Relaxed structures: InGa4PAs4

Films of InGa4PAs4 were cut with (010) or (100) faces. Each has the bulk's composition, and bare surfaces. Indices refer to the conventional cell of the ordered crystal (Imm2). On the tetragonal axes of the simpler crystal in which P and As aren't told apart, (010) is of the type {100} and (100) is of the type {100}. The in-plane lattice was held at the bulk's, and all atoms relaxed.

The (100) surface of InGa4PAs4 (Imm2), 8.1 Å film, relaxed in r2SCAN (VASP):
40
Lattice="4.0334 0 0 0 28.6392 0 0 0 19.0418" pbc="T T F"
As 0 4.689 6.133
As 0 21.437 6.202
P 0 27.108 6.18
As 0 15.376 6.292
As 0 10.242 6.485
In 2.017 3.236 6.79
Ga 2.017 26.025 6.774
Ga 2.017 20.306 6.969
Ga 2.017 9.044 7.14
Ga 2.017 14.315 7.162
Ga 0 28.364 8.18
As 2.017 1.139 8.321
Ga 0 22.779 8.275
Ga 0 5.731 8.361
As 2.017 24.203 8.363
In 0 16.913 8.454
As 2.017 7.144 8.636
Ga 0 11.387 8.674
As 2.017 18.568 8.651
P 2.017 12.705 8.853
P 0 27.024 10.189
As 0 4.249 10.391
As 0 21.463 10.406
Ga 2.017 25.707 10.368
In 2.017 2.593 10.587
As 0 9.883 10.679
As 0 15.459 10.721
Ga 2.017 20.051 10.68
Ga 2.017 8.46 10.766
Ga 2.017 14.045 10.862
Ga 0 23.364 11.902
Ga 0 28.634 11.88
Ga 0 5.987 12.072
Ga 0 11.706 12.268
In 0 17.555 12.251
As 2.017 24.562 12.556
As 2.017 1.057 12.75
As 2.017 7.117 12.84
P 2.017 12.788 12.862
As 2.017 19.008 12.909

The (100) surface of InGa4PAs4 (Imm2), 8.1 Å film, relaxed in PBEsol (VASP):
40
Lattice="4.0282 0 0 0 28.5551 0 0 0 19.0418" pbc="T T F"
As 0 4.683 6.124
As 0 21.364 6.185
P 0 27.032 6.158
As 0 15.329 6.3
As 0 10.236 6.494
In 2.014 3.24 6.816
Ga 2.014 25.955 6.779
Ga 2.014 20.244 6.985
Ga 2.014 9.037 7.168
Ga 2.014 14.278 7.199
Ga 0 28.277 8.163
As 2.014 1.132 8.319
Ga 0 22.697 8.261
Ga 0 5.713 8.358
As 2.014 24.12 8.354
In 0 16.852 8.463
As 2.014 7.121 8.648
Ga 0 11.351 8.696
As 2.014 18.504 8.667
P 2.014 12.662 8.881
P 0 26.94 10.16
Ga 2.014 25.629 10.346
As 0 4.227 10.375
As 0 21.399 10.394
In 2.014 2.575 10.579
As 0 9.843 10.688
As 0 15.41 10.723
Ga 2.014 19.991 10.684
Ga 2.014 8.419 10.781
Ga 2.014 13.999 10.879
Ga 0 0 11.843
Ga 0 23.315 11.874
Ga 0 5.966 12.056
In 0 17.517 12.226
Ga 0 11.678 12.262
As 2.014 24.514 12.548
As 2.014 1.052 12.742
As 2.014 7.087 12.856
P 2.014 12.755 12.884
As 2.014 18.961 12.917
